Relaxed structures: Ag

The amount of Ga in Ag was varied, by putting it in place of one Ag atom (site 2 of 2) in cells of 36, 16 and 4 atoms. In each cell the atoms and the lattice relaxed.

Ag (P63/mmc), relaxed in vdW-DF3-opt1 (Quantum ESPRESSO):
{"group": "P6_3/mmc", "cell": {"a": 2.885, "c": 9.413}, "sites": [["Ag", "2a", 0, 0, 0], ["Ag", "2c", "1/3", "2/3", 0.25]]}

Ag (P63/mmc), relaxed in LAK (VASP):
{"group": "P6_3/mmc", "cell": {"a": 3.015, "c": 9.834}, "sites": [["Ag", "2a", 0, 0, 0], ["Ag", "2c", "1/3", "2/3", 0.25]]}

Ga substituting for Ag (site 2 of 2) in Ag (P63/mmc), 2.78% Ga, relaxed in r2SCAN (our DFT code):
{"group": "P-6m2", "cell": {"a": 8.699, "c": 9.485}, "sites": [["Ag", "1c", "1/3", "2/3", 0], ["Ag", "1e", "2/3", "1/3", 0], ["Ag", "3k", 0.1108, 0.2215, 0.5], ["Ag", "3k", 0.1108, 0.5554, 0.5], ["Ag", "3k", 0.444, 0.222, 0.5], ["Ag", "6l", 0.0002, 0.3321, 0], ["Ag", "6n", 0.2211, 0.1105, 0.2482], ["Ag", "6n", 0.2226, 0.4453, 0.2504], ["Ag", "6n", 0.5555, 0.111, 0.2494], ["Ga", "1a", 0, 0, 0]]}

Ga substituting for Ag (site 2 of 2) in Ag (P63/mmc), 2.78% Ga, relaxed in PBEsol (our DFT code):
{"group": "P-6m2", "cell": {"a": 8.59, "c": 9.376}, "sites": [["Ag", "1c", "1/3", "2/3", 0], ["Ag", "1e", "2/3", "1/3", 0], ["Ag", "3k", 0.1108, 0.2215, 0.5], ["Ag", "3k", 0.111, 0.5555, 0.5], ["Ag", "3k", 0.4443, 0.2222, 0.5], ["Ag", "6l", 0.0002, 0.3321, 0], ["Ag", "6n", 0.2212, 0.1106, 0.2484], ["Ag", "6n", 0.2226, 0.4452, 0.2505], ["Ag", "6n", 0.5555, 0.1111, 0.2496], ["Ga", "1a", 0, 0, 0]]}

Ga substituting for Ag (site 2 of 2) in Ag (P63/mmc), 2.78% Ga, relaxed in HSE06 (our DFT code):
{"group": "P-6m2", "cell": {"a": 8.775, "c": 9.556}, "sites": [["Ag", "1c", "1/3", "2/3", 0], ["Ag", "1e", "2/3", "1/3", 0], ["Ag", "3k", 0.1107, 0.2214, 0.5], ["Ag", "3k", 0.1108, 0.5554, 0.5], ["Ag", "3k", 0.4441, 0.222, 0.5], ["Ag", "6l", 0.0002, 0.332, 0], ["Ag", "6n", 0.221, 0.1105, 0.248], ["Ag", "6n", 0.2227, 0.4453, 0.2503], ["Ag", "6n", 0.5554, 0.1109, 0.2492], ["Ga", "1a", 0, 0, 0]]}

Ga substituting for Ag (site 2 of 2) in Ag (P63/mmc), 2.78% Ga, relaxed in HISS (our DFT code):
{"group": "P-6m2", "cell": {"a": 8.776, "c": 9.557}, "sites": [["Ag", "1c", "1/3", "2/3", 0], ["Ag", "1e", "2/3", "1/3", 0], ["Ag", "3k", 0.1107, 0.2214, 0.5], ["Ag", "3k", 0.1107, 0.5554, 0.5], ["Ag", "3k", 0.4439, 0.222, 0.5], ["Ag", "6l", 0.0002, 0.3319, 0], ["Ag", "6n", 0.2209, 0.1104, 0.2477], ["Ag", "6n", 0.2227, 0.4454, 0.2503], ["Ag", "6n", 0.5554, 0.1109, 0.2491], ["Ga", "1a", 0, 0, 0]]}

Ga substituting for Ag (site 2 of 2) in Ag (P63/mmc), 6.25% Ga, relaxed in r2SCAN (our DFT code):
{"group": "P-6m2", "cell": {"a": 5.793, "c": 9.466}, "sites": [["Ag", "1f", "2/3", "1/3", 0.5], ["Ag", "2h", "1/3", "2/3", 0.2529], ["Ag", "3j", 0.0006, 0.5003, 0], ["Ag", "3k", 0.1659, 0.3317, 0.5], ["Ag", "6n", 0.3321, 0.1661, 0.2484], ["Ga", "1a", 0, 0, 0]]}

Ga substituting for Ag (site 2 of 2) in Ag (P63/mmc), 6.25% Ga, relaxed in PBEsol (our DFT code):
{"group": "P-6m2", "cell": {"a": 5.727, "c": 9.341}, "sites": [["Ag", "1f", "2/3", "1/3", 0.5], ["Ag", "2h", "1/3", "2/3", 0.2525], ["Ag", "3j", 0.0006, 0.5003, 0], ["Ag", "3k", 0.1659, 0.3318, 0.5], ["Ag", "6n", 0.332, 0.166, 0.2485], ["Ga", "1a", 0, 0, 0]]}

Ga substituting for Ag (site 2 of 2) in Ag (P63/mmc), 6.25% Ga, relaxed in HSE06 (our DFT code):
{"group": "P-6m2", "cell": {"a": 5.838, "c": 9.543}, "sites": [["Ag", "1f", "2/3", "1/3", 0.5], ["Ag", "2h", "1/3", "2/3", 0.2531], ["Ag", "3j", 0.0005, 0.5002, 0], ["Ag", "3k", 0.1658, 0.3316, 0.5], ["Ag", "6n", 0.332, 0.166, 0.2483], ["Ga", "1a", 0, 0, 0]]}

Ga substituting for Ag (site 2 of 2) in Ag (P63/mmc), 6.25% Ga, relaxed in HISS (our DFT code):
{"group": "P-6m2", "cell": {"a": 5.837, "c": 9.544}, "sites": [["Ag", "1f", "2/3", "1/3", 0.5], ["Ag", "2h", "1/3", "2/3", 0.2532], ["Ag", "3j", 0.0005, 0.5003, 0], ["Ag", "3k", 0.1658, 0.3315, 0.5], ["Ag", "6n", 0.3319, 0.1659, 0.2481], ["Ga", "1a", 0, 0, 0]]}

Ga substituting for Ag (site 2 of 2) in Ag (P63/mmc), 25% Ga, relaxed in r2SCAN (our DFT code):
4
Lattice="2.9309 0 0 -1.4654 2.5382 0 0 0 9.1569" pbc="T T T"
Ag 0 0 0.077
Ga 0 1.692 2.289
Ag 0 0 4.502
Ag 1.465 0.846 6.868

Ga substituting for Ag (site 2 of 2) in Ag (P63/mmc), 25% Ga, relaxed in PBEsol (our DFT code):
4
Lattice="2.9025 0 0 -1.4512 2.5136 0 0 0 9.0465" pbc="T T T"
Ag 0 0 0.078
Ga 0 1.676 2.262
Ag 0 0 4.445
Ag 1.451 0.838 6.785

Ga substituting for Ag (site 2 of 2) in Ag (P63/mmc), 25% Ga, relaxed in vdW-DF3-opt1 (Quantum ESPRESSO):
4
Lattice="2.9168 0 0 -1.4584 2.526 0 0 0 9.1146" pbc="T T T"
Ag 0 0 0.071
Ga 0 1.684 2.279
Ag 0 0 4.486
Ag 1.458 0.842 6.836

Ga substituting for Ag (site 2 of 2) in Ag (P63/mmc), 25% Ga, relaxed in LDA (GPAW):
4
Lattice="2.8713 0 0 -1.4356 2.4866 0 0 0 8.8953" pbc="T T T"
Ag 0 0 0.08
Ga 0 1.658 2.224
Ag 0 0 4.367
Ag 1.436 0.829 6.671

Ga substituting for Ag (site 2 of 2) in Ag (P63/mmc), 25% Ga, relaxed in LAK (VASP):
4
Lattice="3.0193 0 0 -1.5097 2.6148 0 0 0 9.5476" pbc="T T T"
Ag 0 0 0.071
Ga 0 1.743 2.387
Ag 0 0 4.703
Ag 1.51 0.872 7.161

Ga substituting for Ag (site 2 of 2) in Ag (P63/mmc), 25% Ga, relaxed in HSE06 (our DFT code):
4
Lattice="2.9617 0 0 -1.4809 2.5649 0 0 0 9.1663" pbc="T T T"
Ag 0 0 0.081
Ga 0 1.71 2.292
Ag 0 0 4.502
Ag 1.481 0.855 6.875

Ga substituting for Ag (site 2 of 2) in Ag (P63/mmc), 25% Ga, relaxed in HISS (our DFT code):
4
Lattice="2.9564 0 0 -1.4782 2.5603 0 0 0 9.1628" pbc="T T T"
Ag 0 0 0.086
Ga 0 1.707 2.291
Ag 0 0 4.496
Ag 1.478 0.853 6.872
